Relaxed structures: CsRb3K2As2

In CsRb3K2As2, one As atom in 8 (next to 1 Cs, 3 K and 7 Rb) was replaced by Ge or Sn. All runs used one cell of 32 atoms, in which the atoms and the lattice relaxed.

CsRb3K2As2 (P3m1), relaxed in HSE06 (VASP):
{"group": "P3m1", "cell": {"a": 5.919, "c": 11.058}, "sites": [["As", "1a", 0, 0, 0.3379], ["As", "1c", "2/3", "1/3", 0.83], ["Cs", "1a", 0, 0, 0.9983], ["K", "1b", "1/3", "2/3", 0.3407], ["K", "1b", "1/3", "2/3", 0.8265], ["Rb", "1a", 0, 0, 0.6635], ["Rb", "1c", "2/3", "1/3", 0.1697], ["Rb", "1c", "2/3", "1/3", 0.5031]]}

Ge substituting for As (next to 1 Cs, 3 K and 7 Rb) in CsRb3K2As2 (P3m1), 1 in 8, relaxed in r2SCAN (VASP):
{"group": "P3m1", "cell": {"a": 11.874, "c": 11.106}, "sites": [["As", "1c", "2/3", "1/3", 0.171], ["As", "3d", 0.0005, 0.5003, 0.6616], ["As", "3d", 0.1672, 0.3345, 0.1707], ["Cs", "1a", 0, 0, 0.0033], ["Cs", "3d", 0.5008, 0.0016, 0.0021], ["Ge", "1a", 0, 0, 0.6631], ["K", "1b", "1/3", "2/3", 0.1713], ["K", "1b", "1/3", "2/3", 0.6586], ["K", "3d", 0.3326, 0.1663, 0.1729], ["K", "3d", 0.3393, 0.1697, 0.6593], ["Rb", "1a", 0, 0, 0.3328], ["Rb", "1c", "2/3", "1/3", 0.4959], ["Rb", "1c", "2/3", "1/3", 0.8319], ["Rb", "3d", 0.169, 0.3381, 0.4961], ["Rb", "3d", 0.1696, 0.3392, 0.8328], ["Rb", "3d", 0.5002, 0.0004, 0.3355]]}

Ge substituting for As (next to 1 Cs, 3 K and 7 Rb) in CsRb3K2As2 (P3m1), 1 in 8, relaxed in PBEsol (VASP):
{"group": "P3m1", "cell": {"a": 11.774, "c": 10.956}, "sites": [["As", "1c", "2/3", "1/3", 0.1693], ["As", "3d", 0.0004, 0.5002, 0.6622], ["As", "3d", 0.1671, 0.3343, 0.1689], ["Cs", "1a", 0, 0, 0.0028], ["Cs", "3d", 0.5008, 0.0016, 0.0014], ["Ge", "1a", 0, 0, 0.6636], ["K", "1b", "1/3", "2/3", 0.1713], ["K", "1b", "1/3", "2/3", 0.6606], ["K", "3d", 0.3327, 0.1664, 0.1723], ["K", "3d", 0.3391, 0.1695, 0.6604], ["Rb", "1a", 0, 0, 0.334], ["Rb", "1c", "2/3", "1/3", 0.495], ["Rb", "1c", "2/3", "1/3", 0.8334], ["Rb", "3d", 0.1692, 0.3384, 0.4948], ["Rb", "3d", 0.1693, 0.3386, 0.8342], ["Rb", "3d", 0.5005, 0.0009, 0.3363]]}

Sn substituting for As (next to 1 Cs, 3 K and 7 Rb) in CsRb3K2As2 (P3m1), 1 in 8, relaxed in r2SCAN (VASP):
{"group": "P3m1", "cell": {"a": 11.928, "c": 11.171}, "sites": [["As", "1c", "2/3", "1/3", 0.1705], ["As", "3d", 0.0011, 0.5006, 0.6614], ["As", "3d", 0.1677, 0.3355, 0.1706], ["Cs", "1a", 0, 0, 0.0085], ["Cs", "3d", 0.5008, 0.0015, 0.0024], ["K", "1b", "1/3", "2/3", 0.1709], ["K", "1b", "1/3", "2/3", 0.6586], ["K", "3d", 0.3328, 0.1664, 0.1731], ["K", "3d", 0.3468, 0.1734, 0.659], ["Rb", "1a", 0, 0, 0.3295], ["Rb", "1c", "2/3", "1/3", 0.4933], ["Rb", "1c", "2/3", "1/3", 0.8339], ["Rb", "3d", 0.0005, 0.5002, 0.3353], ["Rb", "3d", 0.1705, 0.3411, 0.4953], ["Rb", "3d", 0.1706, 0.3412, 0.8337], ["Sn", "1a", 0, 0, 0.6634]]}

Sn substituting for As (next to 1 Cs, 3 K and 7 Rb) in CsRb3K2As2 (P3m1), 1 in 8, relaxed in PBEsol (VASP):
{"group": "P3m1", "cell": {"a": 11.824, "c": 11.019}, "sites": [["As", "1c", "2/3", "1/3", 0.169], ["As", "3d", 0.0011, 0.5005, 0.6621], ["As", "3d", 0.1675, 0.3351, 0.1689], ["Cs", "1a", 0, 0, 0.0072], ["Cs", "3d", 0.5006, 0.0012, 0.0016], ["K", "1b", "1/3", "2/3", 0.1709], ["K", "1b", "1/3", "2/3", 0.6609], ["K", "3d", 0.3332, 0.1666, 0.1725], ["K", "3d", 0.3462, 0.1731, 0.6603], ["Rb", "1a", 0, 0, 0.3301], ["Rb", "1c", "2/3", "1/3", 0.4925], ["Rb", "1c", "2/3", "1/3", 0.8354], ["Rb", "3d", 0, 0.5, 0.3361], ["Rb", "3d", 0.1702, 0.3405, 0.4941], ["Rb", "3d", 0.1703, 0.3405, 0.8349], ["Sn", "1a", 0, 0, 0.6635]]}
